Relaxed structures: Si2GeO6

Hydrostatic pressure was applied to Si2GeO6. The atoms and the lattice relaxed at each pressure.

Si2GeO6 (C222), at 5 GPa, relaxed in PBEsol (Quantum ESPRESSO):
{"group": "C222", "cell": {"a": 5.081, "b": 8.83, "c": 5.635}, "sites": [["Ge", "2c", 0, 0.5, 0.5], ["O", "4g", 0, 0.216, 0], ["O", "8l", 0.2158, 0.3987, 0.3262], ["Si", "4k", 0.25, 0.25, 0.1643]]}

Si2GeO6 (C222), at 10 GPa, relaxed in PBEsol (Quantum ESPRESSO):
{"group": "C222", "cell": {"a": 5.026, "b": 8.53, "c": 5.655}, "sites": [["Ge", "2b", 0, 0.5, 0], ["O", "4h", 0, 0.2148, 0.5], ["O", "8l", 0.2236, 0.4033, 0.8242], ["Si", "4k", 0.25, 0.25, 0.6633]]}

Si2GeO6 (C222), at 20 GPa, relaxed in PBEsol (Quantum ESPRESSO):
{"group": "C222", "cell": {"a": 5.121, "b": 5.449, "c": 6.33}, "sites": [["Ge", "2b", 0, 0.5, 0], ["O", "4h", 0, 0.2404, 0.5], ["O", "8l", 0.2482, 0.4821, 0.8072], ["Si", "4k", 0.25, 0.25, 0.648]]}
